Computed properties of In3B2As4Sb (Cm)

The starting structure is that of InAs (F-43m), with 1/5 of the As replaced by Sb and 2/5 of the In replaced by B in one ordered arrangement.

How was it computed?
VASP relaxed the cell in r2SCAN, with PBE PAW potentials (B, As, In_d, Sb), a 520 eV cutoff, Gaussian smearing of 0.02 eV. That geometry also served for G0W0@r2SCAN (VASP). A copy was also relaxed with PBEsol (VASP).

Computing times, on virtual CPUs of a shared Intel Xeon server
Method | k-points | One run
r2SCAN (VASP) | 7×5×7 | not given
r2SCAN (GPAW) | 7×5×7 | 9.9 min on 8 CPUs
PBEsol (VASP) | 7×5×7 | not given
r2SCAN+rVV10 (VASP) | 7×5×7 | not given
HSE06 (VASP) | 4×3×4 | not given
G0W0@r2SCAN (VASP) | 3×2×3 | not given
evGW@r2SCAN (VASP) | 3×2×3 | not given
One run is the wall time to compute the 10-atom cell from scratch, at fixed geometry with those k-points, plus any analysis of its bands, orbitals and charges, which differs between methods. Semilocal runs correct the energies, forces and stresses of HSE06 (VASP) for a coarse k-mesh, and a single run's time leaves them out.

The G0W0@r2SCAN gap is rough, as its basis and k-mesh aren't fully converged. Spin-orbit coupling is left out of the properties listed below, though the crystal holds Sb.

Where are the atoms?
data_In3B2As4Sb
_symmetry_space_group_name_H-M 'Cm'
_symmetry_Int_Tables_number 8
_cell_length_a 21.115
_cell_length_b 3.97
_cell_length_c 5.65
_cell_angle_alpha 90
_cell_angle_beta 105.2
_cell_angle_gamma 90
loop_
_atom_site_label
_atom_site_fract_x
_atom_site_fract_y
_atom_site_fract_z
B1 0.3105 0 0.516
B2 0.8949 0 0.1313
As1 0.9837 0 0.0361
As2 0.5972 0 0.6504
As3 0.2176 0 0.2633
As4 0.3856 0 0.3302
In1 0.4824 0 0.738
In2 0.101 0 0.3651
In3 0.7108 0 0.9655
Sb1 0.8162 0 0.7541

What does the calculation predict?
Band gap (eV): r2SCAN gives 0.17, G0W0@r2SCAN gives 0.51, PBEsol gives 0.00
Formation energy (eV/atom): r2SCAN gives −0.016, PBEsol gives 0.110
Volume per atom (Å³): r2SCAN gives 22.85, PBEsol gives 22.50

The r2SCAN gap is so narrow that the bands may be crossed or inverted. evGW@r2SCAN tends to overestimate gaps. The self-consistent evGW@r2SCAN in the program VASP gives a band gap of 0.53 eV.

What is known of its stability?
At 0 K, the machine-learned potential PET-MAD-S 1.6 finds no imaginary vibration in a supercell of 80 atoms.